Relaxed structures: FeCr2O4

One point defect at a time was put into FeCr2O4: Fe-on-Cr antisite; Fe vacancy. The perfect cell has 28 atoms. Its lattice was held, and the atoms relaxed.

FeCr2O4 (Fd-3m), spin-polarized, relaxed in PBE (VASP):
{"group": "Fd-3m", "origin": 2, "cell": {"a": 8.396}, "sites": [["Cr", "16d", 0, 0, 0.5], ["Fe", "8a", 0.125, 0.125, 0.125], ["O", "32e", 0.0113, 0.0113, 0.7387]]}

A neutral Fe-on-Cr antisite in FeCr2O4 (Fd-3m), 28-atom cell, spin-polarized, relaxed in PBE (VASP):
{"group": "P2/m", "cell": {"a": 5.937, "b": 5.937, "c": 8.396, "beta": 90.0}, "sites": [["Cr", "1a", 0, 0, 0], ["Cr", "1f", 0, 0.5, 0.5], ["Cr", "1h", 0.5, 0.5, 0.5], ["Cr", "4o", 0.2514, 0.2497, 0.7511], ["Fe", "1d", 0.5, 0, 0], ["Fe", "2m", 0.2514, 0, 0.3763], ["Fe", "2n", 0.2454, 0.5, 0.1226], ["O", "2m", 0.0223, 0, 0.761], ["O", "2m", 0.4758, 0, 0.7522], ["O", "2n", 0.0227, 0.5, 0.738], ["O", "2n", 0.4795, 0.5, 0.7395], ["O", "4o", 0.2416, 0.2344, 0.9879], ["O", "4o", 0.2497, 0.2731, 0.5113]]}

A neutral Fe vacancy in FeCr2O4 (Fd-3m), 28-atom cell, spin-polarized, relaxed in PBE (VASP):
{"group": "P-4m2", "cell": {"a": 5.937, "c": 8.396}, "sites": [["Cr", "4j", 0, 0.2495, 0.8715], ["Cr", "4k", 0.2428, 0.5, 0.6254], ["Fe", "1b", 0.5, 0.5, 0], ["Fe", "2g", 0, 0.5, 0.2572], ["O", "4j", 0, 0.2288, 0.1167], ["O", "4j", 0, 0.2846, 0.6447], ["O", "4k", 0.2294, 0.5, 0.8674], ["O", "4k", 0.2706, 0.5, 0.3873]]}
